Relaxed structures: Cd3Zn5Te8

One point defect at a time was put into Cd3Zn5Te8: Cd-on-Zn antisite (site 5 of 5); Te vacancy (site 1 of 8); Te vacancy (site 2 of 8). The perfect cell has 48 atoms. Its lattice was held, and the atoms relaxed.

Cd3Zn5Te8 (R3m), relaxed in HSE06:
{"group": "R3m", "cell": {"a": 4.45, "c": 87.712}, "sites": [["Cd", "3a", 0, 0, 0.4355], ["Cd", "3a", 0, 0, 0.5647], ["Cd", "3a", 0, 0, 0.8135], ["Te", "3a", 0, 0, 0.0898], ["Te", "3a", 0, 0, 0.2189], ["Te", "3a", 0, 0, 0.3434], ["Te", "3a", 0, 0, 0.4677], ["Te", "3a", 0, 0, 0.5969], ["Te", "3a", 0, 0, 0.7167], ["Te", "3a", 0, 0, 0.8458], ["Te", "3a", 0, 0, 0.9702], ["Zn", "3a", 0, 0, 0.0595], ["Zn", "3a", 0, 0, 0.1886], ["Zn", "3a", 0, 0, 0.3131], ["Zn", "3a", 0, 0, 0.6863], ["Zn", "3a", 0, 0, 0.9398]]}

A neutral Cd-on-Zn antisite (site 5 of 5) in Cd3Zn5Te8 (R3m), 48-atom cell, relaxed in HSE06:
48
Lattice="6.6744 -3.8535 0 0 -7.7071 0.0001 0 2.5693 -29.2373" pbc="T T T"
Zn 4.431 -7.717 -27.411
Zn 2.244 -3.864 -27.411
Zn 0 0.022 -27.411
Te 0 -5.122 -26.583
Te 4.463 -5.146 -26.583
Te 2.211 -1.292 -26.583
Zn 0 -5.132 -23.926
Zn 4.455 -5.141 -23.925
Zn 2.219 -1.287 -23.925
Te 2.225 -6.422 -23.101
Te 0 -2.569 -23.085
Te 4.45 -2.569 -23.101
Cd 2.224 -6.422 -20.281
Cd 0 -2.57 -20.265
Cd 4.45 -2.569 -20.281
Te 4.446 -7.708 -19.191
Te 2.228 -3.855 -19.191
Te 0 0.002 -19.192
Zn 4.447 -7.707 -16.539
Zn 2.227 -3.853 -16.539
Zn 0 0 -16.539
Te 0 -5.137 -15.72
Te 4.45 -5.138 -15.713
Te 2.224 -1.285 -15.713
Cd 0 -5.138 -12.902
Cd 4.45 -5.138 -12.891
Cd 2.224 -1.285 -12.891
Te 2.222 -6.421 -11.806
Te 0 -2.572 -11.805
Te 4.453 -2.567 -11.806
Cd 2.215 -6.417 -8.992
Cd 0 -2.58 -8.991
Cd 4.459 -2.563 -8.992
Te 4.438 -7.7 -7.911
Te 2.237 -3.847 -7.911
Te 0 -0.013 -7.911
Zn 4.433 -7.697 -5.259
Zn 2.242 -3.844 -5.259
Zn 0 -0.019 -5.259
Te 0 -5.138 -4.523
Te 4.45 -5.138 -4.394
Te 2.225 -1.284 -4.394
Cd 0 -5.138 -1.715
Zn 4.45 -5.138 -1.728
Zn 2.225 -1.284 -1.728
Te 2.326 -6.481 -0.828
Te 4.348 -2.627 -0.828
Te 0 -2.452 -0.828

A neutral Cd-on-Zn antisite (site 5 of 5) in Cd3Zn5Te8 (R3m), 48-atom cell, relaxed in PBEsol:
48
Lattice="6.5935 -3.8068 -0.0012 0.0003 -7.613 -0.0006 0.0037 2.5355 -28.873" pbc="T T T"
Zn 4.381 -7.625 -27.068
Zn 2.22 -3.819 -27.067
Zn 0.003 0.019 -27.066
Te 0.004 -5.061 -26.258
Te 4.413 -5.085 -26.258
Te 2.187 -1.279 -26.257
Zn 0.004 -5.07 -23.633
Zn 4.406 -5.081 -23.633
Zn 2.195 -1.275 -23.632
Te 2.201 -6.346 -22.831
Te 0.003 -2.54 -22.81
Te 4.399 -2.54 -22.831
Cd 2.2 -6.346 -20.044
Cd 0.003 -2.541 -20.024
Cd 4.399 -2.54 -20.044
Te 4.394 -7.617 -18.953
Te 2.205 -3.811 -18.953
Te 0.003 0.001 -18.952
Zn 4.395 -7.615 -16.335
Zn 2.203 -3.809 -16.335
Zn 0.002 -0.002 -16.334
Te 0.003 -5.076 -15.538
Te 4.399 -5.078 -15.529
Te 2.199 -1.271 -15.529
Cd 0.002 -5.077 -12.753
Cd 4.398 -5.077 -12.741
Cd 2.199 -1.271 -12.74
Te 2.196 -6.344 -11.656
Te 0.002 -2.543 -11.654
Te 4.401 -2.537 -11.656
Cd 2.187 -6.337 -8.878
Cd 0.001 -2.551 -8.876
Cd 4.408 -2.531 -8.878
Te 4.383 -7.605 -7.797
Te 2.212 -3.799 -7.796
Te 0.001 -0.015 -7.796
Zn 4.378 -7.602 -5.179
Zn 2.216 -3.796 -5.178
Zn 0 -0.02 -5.178
Te 0.001 -5.074 -4.465
Te 4.396 -5.075 -4.332
Te 2.198 -1.268 -4.331
Cd 0 -5.075 -1.685
Zn 4.396 -5.075 -1.702
Zn 2.198 -1.269 -1.702
Te 2.304 -6.405 -0.815
Te 4.29 -2.598 -0.815
Te 0 -2.415 -0.814

A neutral Cd-on-Zn antisite (site 5 of 5) in Cd3Zn5Te8 (R3m), 48-atom cell, relaxed in r2SCAN:
48
Lattice="6.6468 -3.8375 -0.0002 0 -7.675 -0.0001 0.0008 2.5579 -29.1712" pbc="T T T"
Zn 4.412 -7.687 -27.351
Zn 2.237 -3.849 -27.351
Zn 0.001 0.023 -27.35
Te 0.001 -5.1 -26.529
Te 4.447 -5.126 -26.529
Te 2.201 -1.288 -26.529
Zn 0.001 -5.11 -23.886
Zn 4.438 -5.121 -23.885
Zn 2.21 -1.283 -23.885
Te 2.216 -6.396 -23.07
Te 4.432 -2.559 -23.07
Te 0.001 -2.559 -23.049
Cd 2.216 -6.396 -20.254
Cd 4.432 -2.559 -20.254
Cd 0.001 -2.56 -20.235
Te 4.428 -7.677 -19.148
Te 2.22 -3.84 -19.147
Te 0.001 0.002 -19.147
Zn 4.429 -7.676 -16.51
Zn 2.219 -3.838 -16.51
Zn 0.001 -0.001 -16.51
Te 0.001 -5.116 -15.698
Te 4.433 -5.118 -15.69
Te 2.215 -1.28 -15.69
Cd 0 -5.117 -12.885
Cd 4.432 -5.117 -12.873
Cd 2.216 -1.28 -12.873
Te 2.213 -6.394 -11.772
Te 0 -2.563 -11.77
Te 4.435 -2.557 -11.772
Cd 2.204 -6.389 -8.964
Cd 0 -2.572 -8.963
Cd 4.443 -2.551 -8.964
Te 4.418 -7.667 -7.867
Te 2.229 -3.83 -7.867
Te 0 -0.015 -7.867
Zn 4.414 -7.665 -5.229
Zn 2.233 -3.827 -5.229
Zn 0 -0.019 -5.229
Te 0 -5.116 -4.504
Te 4.431 -5.116 -4.369
Te 2.215 -1.279 -4.369
Cd 0 -5.116 -1.699
Zn 4.431 -5.116 -1.718
Zn 2.215 -1.279 -1.718
Te 2.325 -6.459 -0.82
Te 4.321 -2.621 -0.82
Te 0 -2.431 -0.82

A neutral Te vacancy (site 1 of 8) in Cd3Zn5Te8 (R3m), 48-atom cell, relaxed in HSE06:
47
Lattice="6.6744 -3.8535 0.0001 -0.0001 -7.7071 0.0001 -0.0004 2.5693 -29.2373" pbc="T T T"
Zn 3.886 -7.318 -27.65
Zn 2.787 -3.465 -27.65
Zn 0 0.749 -26.7
Te 4.489 -5.063 -26.543
Te 2.184 -1.209 -26.543
Zn 0 2.013 -24.482
Zn 4.409 -5.411 -23.869
Zn 2.264 -1.558 -23.869
Te 0 -2.975 -23.368
Te 2.192 -6.693 -23.114
Te 4.482 -2.84 -23.114
Cd -0.001 -2.833 -20.519
Cd 2.197 -6.609 -20.288
Cd 4.476 -2.756 -20.288
Te -0.001 -0.276 -19.265
Te 4.467 -7.873 -19.247
Te 2.206 -4.02 -19.247
Zn 4.463 -7.833 -16.586
Zn 2.21 -3.98 -16.586
Zn -0.001 -0.161 -16.602
Te -0.001 -5.281 -15.741
Te 4.441 -5.261 -15.732
Te 2.232 -1.408 -15.732
Cd -0.001 -5.181 -12.908
Cd 4.451 -5.179 -12.901
Cd 2.223 -1.325 -12.901
Te 2.224 -6.456 -11.784
Te 0 -2.605 -11.779
Te 4.449 -2.603 -11.784
Cd 2.227 -6.347 -8.963
Cd 0 -2.487 -8.951
Cd 4.448 -2.493 -8.962
Te 4.45 -7.628 -7.847
Te 2.225 -3.775 -7.847
Te 0 0.093 -7.844
Zn 4.459 -7.57 -5.187
Zn 2.215 -3.716 -5.187
Zn 0 0.165 -5.182
Te 4.462 -4.993 -4.355
Te 2.213 -1.139 -4.355
Te 0 -4.965 -4.28
Zn 4.539 -5.006 -1.702
Zn 2.137 -1.153 -1.702
Zn 0 -4.781 -1.583
Te 4.451 -10.093 -0.923
Te 2.224 -6.24 -0.924
Te 0 -2.287 -0.553

A neutral Te vacancy (site 1 of 8) in Cd3Zn5Te8 (R3m), 48-atom cell, relaxed in PBEsol:
47
Lattice="6.5935 -3.8068 -0.0012 0.0003 -7.613 -0.0006 0.0037 2.5355 -28.873" pbc="T T T"
Zn 3.846 -7.228 -27.292
Zn 2.753 -3.422 -27.291
Zn 0.003 0.753 -26.418
Te 4.472 -4.986 -26.214
Te 2.128 -1.179 -26.213
Zn 0.004 1.993 -24.245
Zn 4.363 -5.348 -23.581
Zn 2.239 -1.542 -23.58
Te 0.004 -2.963 -23.119
Te 2.154 -6.603 -22.858
Te 4.448 -2.796 -22.858
Cd 0.005 -2.799 -20.303
Cd 2.168 -6.512 -20.063
Cd 4.435 -2.705 -20.063
Te 4.416 -7.76 -19.02
Te 2.188 -3.954 -19.019
Te 0.005 -0.275 -19.039
Zn 4.414 -7.728 -16.391
Zn 2.189 -3.921 -16.39
Zn 0.005 -0.151 -16.408
Te 0.005 -5.211 -15.566
Te 4.392 -5.189 -15.552
Te 2.211 -1.383 -15.551
Cd 0.003 -5.121 -12.762
Cd 4.401 -5.12 -12.751
Cd 2.198 -1.313 -12.751
Te 2.2 -6.381 -11.632
Te 0.003 -2.579 -11.624
Te 4.399 -2.575 -11.632
Cd 2.199 -6.282 -8.843
Cd 6.593 -6.275 -8.828
Cd 4.394 -2.475 -8.843
Te 4.394 -7.549 -7.723
Te 2.198 -3.742 -7.723
Te 6.593 -3.725 -7.716
Zn 4.4 -7.489 -5.095
Zn 2.19 -3.682 -5.095
Zn 6.592 -3.649 -5.086
Te 4.408 -4.944 -4.276
Te 2.182 -1.138 -4.275
Te 6.592 -8.716 -4.202
Zn 4.477 -4.956 -1.651
Zn 2.113 -1.15 -1.65
Zn 6.592 -8.536 -1.538
Te 4.401 -9.981 -0.906
Te 2.189 -6.174 -0.905
Te 6.592 -6.07 -0.501

A neutral Te vacancy (site 1 of 8) in Cd3Zn5Te8 (R3m), 48-atom cell, relaxed in r2SCAN:
47
Lattice="6.6468 -3.8375 -0.0002 0 -7.675 -0.0001 0.0008 2.5579 -29.1712" pbc="T T T"
Zn 3.87 -7.285 -27.585
Zn 2.777 -3.448 -27.585
Zn 0.001 0.73 -26.668
Te 4.471 -5.039 -26.486
Te 2.177 -1.202 -26.485
Zn 0.001 1.976 -24.492
Zn 4.394 -5.392 -23.824
Zn 2.254 -1.554 -23.824
Te 0.001 -2.978 -23.354
Te 2.178 -6.664 -23.085
Te 4.471 -2.827 -23.085
Cd 0.001 -2.823 -20.511
Cd 2.185 -6.574 -20.262
Cd 4.463 -2.737 -20.262
Te 4.451 -7.832 -19.208
Te 2.197 -3.994 -19.208
Te 0 -0.279 -19.226
Zn 4.446 -7.8 -16.561
Zn 2.202 -3.963 -16.561
Zn 0 -0.162 -16.578
Te 0.001 -5.261 -15.723
Te 4.423 -5.24 -15.711
Te 2.224 -1.402 -15.711
Cd 0 -5.162 -12.893
Cd 4.434 -5.161 -12.884
Cd 2.214 -1.323 -12.883
Te 2.216 -6.432 -11.747
Te 0 -2.599 -11.741
Te 4.432 -2.595 -11.747
Cd 2.217 -6.318 -8.931
Cd 0 -2.473 -8.917
Cd 4.43 -2.48 -8.931
Te 4.431 -7.594 -7.796
Te 2.216 -3.757 -7.796
Te 0 0.097 -7.791
Zn 4.439 -7.536 -5.151
Zn 2.208 -3.699 -5.151
Zn 0 0.168 -5.143
Te 4.444 -4.971 -4.321
Te 2.203 -1.134 -4.321
Te 0 -4.939 -4.249
Zn 4.515 -4.985 -1.68
Zn 2.132 -1.148 -1.68
Zn 0 -4.761 -1.568
Te 4.436 -10.053 -0.91
Te 2.211 -6.215 -0.91
Te 0 -2.275 -0.538

A neutral Te vacancy (site 2 of 8) in Cd3Zn5Te8 (R3m), 48-atom cell, relaxed in HSE06:
47
Lattice="6.6744 -3.8535 0.0001 -0.0001 -7.7071 0.0001 -0.0004 2.5693 -29.2373" pbc="T T T"
Zn 4.381 -7.566 -27.408
Zn 0.07 0.141 -27.408
Zn 2.225 -3.521 -27.302
Te 0.002 -4.955 -26.61
Te 4.449 -4.955 -26.609
Te 2.226 -1.011 -26.285
Zn 6.11 -8.578 -24.092
Zn 5.013 -4.726 -24.09
Zn 2.229 -0.694 -23.365
Te 0.021 -2.477 -22.963
Te 4.43 -2.477 -22.963
Cd 2.226 -6.954 -21.116
Cd 6.655 -6.687 -20.058
Cd 4.474 -2.833 -20.057
Te 2.227 -4.378 -19.471
Te 4.299 -7.892 -19.25
Te 0.154 -0.186 -19.249
Zn 2.224 -4.168 -16.765
Zn 4.407 -7.919 -16.601
Zn 0.042 -0.212 -16.6
Te 6.666 -9.195 -15.781
Te 4.457 -5.342 -15.781
Te 2.224 -1.574 -15.792
Cd 2.223 -1.447 -12.959
Cd 0.007 -5.257 -12.948
Cd 4.438 -5.258 -12.948
Te 2.222 -6.563 -11.833
Te 6.663 -6.54 -11.813
Te 4.457 -2.687 -11.813
Cd 2.222 -6.428 -9.007
Cd 6.673 -6.426 -8.989
Cd 4.446 -2.573 -8.989
Te 4.445 -7.703 -7.873
Te 2.223 -3.855 -7.87
Te 0 0.004 -7.872
Zn 4.448 -7.634 -5.212
Zn 2.223 -3.781 -5.206
Zn 6.673 -3.781 -5.212
Te 6.673 -8.914 -4.344
Te 4.449 -5.061 -4.344
Te 2.224 -1.197 -4.342
Zn 2.226 -8.835 -1.674
Zn 0.009 -5.006 -1.677
Zn 4.442 -5.007 -1.677
Te 4.439 -10.136 -0.826
Te 2.226 -6.257 -0.76
Te 0.012 -2.429 -0.826

A neutral Te vacancy (site 2 of 8) in Cd3Zn5Te8 (R3m), 48-atom cell, relaxed in PBEsol:
47
Lattice="6.5935 -3.8068 -0.0012 0.0003 -7.613 -0.0006 0.0037 2.5355 -28.873" pbc="T T T"
Zn 4.341 -7.487 -27.049
Zn 2.202 -3.495 -26.951
Zn 0.063 0.126 -27.048
Te 0.011 -4.91 -26.271
Te 4.393 -4.91 -26.272
Te 2.202 -1.012 -25.945
Zn 6.046 -8.473 -23.777
Zn 4.951 -4.667 -23.777
Zn 2.202 -0.719 -23.13
Te 0.045 -2.434 -22.661
Te 4.357 -2.435 -22.662
Cd 2.201 -6.856 -20.959
Cd 6.574 -6.595 -19.791
Cd 4.42 -2.789 -19.79
Te 2.2 -4.352 -19.255
Te 4.211 -7.764 -19.032
Te 0.19 -0.151 -19.031
Zn 2.2 -4.114 -16.582
Zn 4.353 -7.814 -16.412
Zn 0.046 -0.201 -16.411
Te 6.584 -9.074 -15.612
Te 4.409 -5.268 -15.611
Te 2.2 -1.558 -15.622
Cd 0.01 -5.185 -12.808
Cd 4.39 -5.185 -12.809
Cd 2.2 -1.432 -12.819
Te 2.2 -6.482 -11.698
Te 6.584 -6.456 -11.666
Te 4.409 -2.65 -11.666
Cd 2.199 -6.349 -8.903
Cd 0.002 -2.541 -8.873
Cd 4.395 -2.542 -8.874
Te 4.392 -7.609 -7.757
Te 2.199 -3.811 -7.752
Te 0.005 0.005 -7.756
Zn 4.395 -7.545 -5.129
Zn 2.198 -3.739 -5.12
Zn 0.001 0.068 -5.128
Te 6.593 -8.811 -4.277
Te 4.397 -5.004 -4.276
Te 2.198 -1.188 -4.272
Zn 2.198 -8.735 -1.634
Zn 0.006 -4.956 -1.64
Zn 4.391 -4.956 -1.64
Te 4.384 -10.024 -0.803
Te 0.012 -2.411 -0.802
Te 2.198 -6.189 -0.739

A neutral Te vacancy (site 2 of 8) in Cd3Zn5Te8 (R3m), 48-atom cell, relaxed in r2SCAN:
47
Lattice="6.6468 -3.8375 -0.0002 0 -7.675 -0.0001 0.0008 2.5579 -29.1712" pbc="T T T"
Zn 4.37 -7.541 -27.341
Zn 0.064 0.134 -27.34
Zn 2.217 -3.514 -27.241
Te 0.007 -4.941 -26.546
Te 4.427 -4.942 -26.545
Te 2.217 -1.013 -26.23
Zn 6.084 -8.537 -24.044
Zn 4.997 -4.701 -24.041
Zn 2.218 -0.719 -23.349
Te 0.022 -2.463 -22.915
Te 4.414 -2.464 -22.916
Cd 2.218 -6.927 -21.151
Cd 6.625 -6.654 -20.004
Cd 4.456 -2.816 -20.004
Te 2.217 -4.372 -19.443
Te 4.26 -7.844 -19.218
Te 0.174 -0.169 -19.218
Zn 2.216 -4.152 -16.75
Zn 4.387 -7.885 -16.583
Zn 0.044 -0.21 -16.583
Te 6.638 -9.155 -15.769
Te 4.441 -5.318 -15.768
Te 2.216 -1.57 -15.777
Cd 0.007 -5.233 -12.938
Cd 4.422 -5.233 -12.938
Cd 2.215 -1.443 -12.947
Te 2.215 -6.535 -11.806
Te 6.636 -6.513 -11.779
Te 4.441 -2.675 -11.779
Cd 2.214 -6.395 -8.984
Cd 0 -2.557 -8.959
Cd 4.429 -2.557 -8.959
Te 4.426 -7.665 -7.825
Te 2.214 -3.835 -7.821
Te 0.002 0.01 -7.824
Zn 4.43 -7.602 -5.178
Zn 2.215 -3.765 -5.17
Zn 0 0.073 -5.178
Te 6.646 -8.877 -4.315
Te 4.432 -5.04 -4.315
Te 2.215 -1.192 -4.311
Zn 2.216 -8.803 -1.656
Zn 0.007 -4.991 -1.661
Zn 4.425 -4.991 -1.661
Te 4.42 -10.099 -0.813
Te 2.216 -6.234 -0.75
Te 0.012 -2.424 -0.812
